Relaxed structures: Nb5Pd4Au

Films of Nb5Pd4Au with (110) faces were cut to different thicknesses. Each has the bulk's composition, and bare surfaces. The in-plane lattice was held at the bulk's, and all atoms relaxed.

The (110) surface of Nb5Pd4Au (P4/mmm), 3.9 Å film, relaxed in r2SCAN:
20
Lattice="20.6904 0 0 0 3.9754 0 0 0 14.9734" pbc="T T F"
Au 10.345 0 6.491
Pd 2.05 0 6.615
Pd 6.152 0 6.616
Pd 14.538 0 6.616
Pd 18.64 0 6.615
Nb 0 1.988 6.599
Nb 4.106 1.988 6.601
Nb 8.185 1.988 6.594
Nb 12.506 1.988 6.594
Nb 16.584 1.988 6.601
Nb 0 0 8.374
Nb 4.106 0 8.372
Nb 8.185 0 8.379
Nb 12.506 0 8.379
Nb 16.584 0 8.372
Pd 2.05 1.988 8.358
Pd 6.152 1.988 8.357
Pd 14.538 1.988 8.357
Pd 18.64 1.988 8.358
Au 10.345 1.988 8.482

The (110) surface of Nb5Pd4Au (P4/mmm), 3.9 Å film, relaxed in PBEsol:
20
Lattice="20.5227 0 0 0 3.9468 0 0 0 14.9734" pbc="T T F"
Au 10.261 0 6.508
Pd 2.037 0 6.624
Pd 6.107 0 6.625
Pd 14.415 0 6.625
Pd 18.486 0 6.624
Nb 0 1.973 6.6
Nb 4.076 1.973 6.601
Nb 8.13 1.973 6.596
Nb 12.393 1.973 6.596
Nb 16.446 1.973 6.601
Pd 2.037 1.973 8.349
Pd 6.107 1.973 8.349
Pd 14.415 1.973 8.349
Pd 18.486 1.973 8.349
Nb 0 0 8.373
Nb 4.076 0 8.372
Nb 8.13 0 8.378
Nb 12.393 0 8.378
Nb 16.446 0 8.372
Au 10.261 1.973 8.465

The (110) surface of Nb5Pd4Au (P4/mmm), 5.9 Å film, relaxed in r2SCAN:
30
Lattice="20.6904 0 0 0 3.9754 0 0 0 16.9468" pbc="T T F"
Au 10.345 0 6.445
Pd 2.055 0 6.56
Pd 6.163 0 6.567
Pd 14.527 0 6.567
Pd 18.635 0 6.56
Nb 0 1.988 6.641
Nb 4.109 1.988 6.648
Nb 8.182 1.988 6.605
Nb 12.509 1.988 6.605
Nb 16.581 1.988 6.648
Nb 0 0 8.473
Nb 4.114 0 8.473
Nb 8.225 0 8.473
Nb 12.466 0 8.473
Nb 16.577 0 8.473
Pd 2.05 1.988 8.473
Pd 6.195 1.988 8.473
Au 10.345 1.988 8.473
Pd 14.496 1.988 8.473
Pd 18.64 1.988 8.473
Nb 0 1.988 10.306
Nb 4.109 1.988 10.299
Nb 8.182 1.988 10.342
Nb 12.509 1.988 10.342
Nb 16.581 1.988 10.299
Pd 2.055 0 10.387
Pd 6.163 0 10.38
Pd 14.527 0 10.38
Pd 18.635 0 10.387
Au 10.345 0 10.502

The (110) surface of Nb5Pd4Au (P4/mmm), 5.9 Å film, relaxed in PBEsol:
30
Lattice="20.5227 0 0 0 3.9468 0 0 0 16.9468" pbc="T T F"
Au 10.261 0 6.468
Pd 2.038 0 6.576
Pd 6.113 0 6.583
Pd 14.41 0 6.583
Pd 18.484 0 6.576
Nb 0 1.973 6.639
Nb 4.075 1.973 6.645
Nb 8.115 1.973 6.606
Nb 12.408 1.973 6.606
Nb 16.447 1.973 6.645
Nb 0 0 8.473
Nb 4.079 0 8.473
Nb 8.158 0 8.473
Nb 12.364 0 8.473
Nb 16.444 0 8.473
Pd 2.033 1.973 8.473
Pd 6.138 1.973 8.473
Au 10.261 1.973 8.473
Pd 14.385 1.973 8.473
Pd 18.49 1.973 8.473
Nb 0 1.973 10.307
Nb 4.075 1.973 10.302
Nb 8.115 1.973 10.34
Nb 12.408 1.973 10.34
Nb 16.447 1.973 10.302
Pd 2.038 0 10.371
Pd 6.113 0 10.364
Pd 14.41 0 10.364
Pd 18.484 0 10.371
Au 10.261 0 10.479
